Relaxed structures: V5Sn

Films of V5Sn with (100) faces were cut to different thicknesses. Each has the bulk's composition, and bare surfaces. Indices refer to the conventional cell of the ordered crystal (Cmmm). On the cubic axes of the simpler crystal in which V and Sn aren't told apart, (100) is of the type {110}. The in-plane lattice was held at the bulk's, and all atoms relaxed.

V5Sn (Cmmm), relaxed in r2SCAN+D3(BJ):
{"group": "Cmmm", "cell": {"a": 4.32, "b": 12.406, "c": 3.173}, "sites": [["Sn", "2c", 0, 0.5, 0.5], ["V", "2a", 0, 0, 0], ["V", "4i", 0, 0.3176, 0], ["V", "4j", 0, 0.1625, 0.5]]}

The (100) surface of V5Sn (Cmmm), 4.3 Å film, relaxed in r2SCAN:
12
Lattice="12.482 0 0 0 3.1948 0 0 0 15.1635" pbc="T T F"
Sn 0 1.597 6.104
V 2.309 0 6.644
V 10.173 0 6.644
V 6.241 0 6.692
V 4.4 1.597 6.792
V 8.082 1.597 6.792
V 1.841 1.597 8.371
V 10.641 1.597 8.371
V 0 0 8.472
V 3.932 0 8.519
V 8.55 0 8.519
Sn 6.241 1.597 9.06

The (100) surface of V5Sn (Cmmm), 4.3 Å film, relaxed in PBEsol:
12
Lattice="12.4178 0 0 0 3.1566 0 0 0 15.1635" pbc="T T F"
Sn 0 1.578 6.083
V 2.297 0 6.637
V 10.121 0 6.637
V 6.209 0 6.708
V 4.37 1.578 6.8
V 8.048 1.578 6.8
V 1.839 1.578 8.363
V 10.578 1.578 8.363
V 0 0 8.456
V 3.912 0 8.526
V 8.506 0 8.526
Sn 6.209 1.578 9.081

The (100) surface of V5Sn (Cmmm), 4.3 Å film, relaxed in r2SCAN+D3(BJ):
12
Lattice="12.4059 0 0 0 3.1734 0 0 0 15.1635" pbc="T T F"
Sn 0 1.587 6.09
V 2.301 0 6.626
V 10.105 0 6.626
V 6.203 0 6.692
V 4.367 1.587 6.794
V 8.039 1.587 6.794
V 1.836 1.587 8.37
V 10.57 1.587 8.37
V 0 0 8.472
V 3.902 0 8.538
V 8.504 0 8.538
Sn 6.203 1.587 9.074

The (100) surface of V5Sn (Cmmm), 6.5 Å film, relaxed in r2SCAN:
18
Lattice="12.482 0 0 0 3.1948 0 0 0 17.327" pbc="T T F"
Sn 0 1.597 6.333
V 6.241 0 6.422
V 4.293 1.597 6.617
V 8.189 1.597 6.617
V 2.315 0 6.684
V 10.167 0 6.684
V 0 0 8.664
V 4.074 0 8.664
V 8.408 0 8.664
V 2.053 1.597 8.664
Sn 6.241 1.597 8.664
V 10.429 1.597 8.664
V 2.315 0 10.643
V 10.167 0 10.643
V 4.293 1.597 10.71
V 8.189 1.597 10.71
V 6.241 0 10.906
Sn 0 1.597 10.994

The (100) surface of V5Sn (Cmmm), 6.5 Å film, relaxed in PBEsol:
18
Lattice="12.4178 0 0 0 3.1566 0 0 0 17.327" pbc="T T F"
Sn 0 1.578 6.331
V 6.209 0 6.43
V 4.262 1.578 6.623
V 8.156 1.578 6.623
V 2.309 0 6.677
V 10.109 0 6.677
V 0 0 8.664
V 4.043 0 8.664
V 8.375 0 8.664
V 2.047 1.578 8.664
Sn 6.209 1.578 8.664
V 10.371 1.578 8.664
V 2.309 0 10.65
V 10.109 0 10.65
V 4.262 1.578 10.704
V 8.156 1.578 10.704
V 6.209 0 10.897
Sn 0 1.578 10.996

The (100) surface of V5Sn (Cmmm), 6.5 Å film, relaxed in r2SCAN+D3(BJ):
18
Lattice="12.4059 0 0 0 3.1734 0 0 0 17.327" pbc="T T F"
Sn 0 1.587 6.331
V 6.203 0 6.419
V 4.264 1.587 6.609
V 8.141 1.587 6.609
V 2.307 0 6.665
V 10.099 0 6.665
V 0 0 8.664
V 4.039 0 8.664
V 8.367 0 8.664
V 2.04 1.587 8.664
Sn 6.203 1.587 8.664
V 10.366 1.587 8.664
V 2.307 0 10.662
V 10.099 0 10.662
V 4.264 1.587 10.718
V 8.141 1.587 10.718
V 6.203 0 10.908
Sn 0 1.587 10.996

The (100) surface of V5Sn (Cmmm), 8.7 Å film, relaxed in r2SCAN:
24
Lattice="12.482 0 0 0 3.1948 0 0 0 19.4905" pbc="T T F"
Sn 0 1.597 6.229
V 6.241 0 6.514
V 2.333 0 6.669
V 10.149 0 6.669
V 4.322 1.597 6.706
V 8.16 1.597 6.706
V 0 0 8.543
V 2.026 1.597 8.585
V 10.456 1.597 8.585
V 4.02 0 8.661
V 8.462 0 8.661
Sn 6.241 1.597 8.773
Sn 0 1.597 10.718
V 2.221 0 10.83
V 10.261 0 10.83
V 6.241 0 10.947
V 4.215 1.597 10.906
V 8.267 1.597 10.906
V 3.908 0 12.821
V 8.574 0 12.821
V 1.919 1.597 12.784
V 10.563 1.597 12.784
V 0 0 12.977
Sn 6.241 1.597 13.262

The (100) surface of V5Sn (Cmmm), 8.7 Å film, relaxed in PBEsol:
24
Lattice="12.4178 0 0 0 3.1566 0 0 0 19.4905" pbc="T T F"
Sn 0 1.578 6.22
V 6.209 0 6.536
V 2.332 0 6.672
V 10.086 0 6.672
V 4.293 1.578 6.721
V 8.125 1.578 6.721
V 0 0 8.531
V 2.025 1.578 8.59
V 10.393 1.578 8.59
V 3.997 0 8.692
V 8.421 0 8.692
Sn 6.209 1.578 8.789
Sn 0 1.578 10.702
V 2.212 0 10.798
V 10.206 0 10.798
V 4.184 1.578 10.9
V 8.234 1.578 10.9
V 6.209 0 10.959
V 3.877 0 12.819
V 8.541 0 12.819
V 1.916 1.578 12.77
V 10.502 1.578 12.77
V 0 0 12.954
Sn 6.209 1.578 13.27

The (100) surface of V5Sn (Cmmm), 8.7 Å film, relaxed in r2SCAN+D3(BJ):
24
Lattice="12.4059 0 0 0 3.1734 0 0 0 19.4905" pbc="T T F"
Sn 0 1.587 6.222
V 6.203 0 6.515
V 2.324 0 6.657
V 10.082 0 6.657
V 4.294 1.587 6.706
V 8.112 1.587 6.706
V 0 0 8.539
V 2.016 1.587 8.587
V 10.39 1.587 8.587
V 3.993 0 8.677
V 8.413 0 8.677
Sn 6.203 1.587 8.777
Sn 0 1.587 10.714
V 2.21 0 10.814
V 10.196 0 10.814
V 4.187 1.587 10.904
V 8.219 1.587 10.904
V 6.203 0 10.951
V 3.879 0 12.833
V 8.527 0 12.833
V 1.909 1.587 12.785
V 10.497 1.587 12.785
V 0 0 12.975
Sn 6.203 1.587 13.268
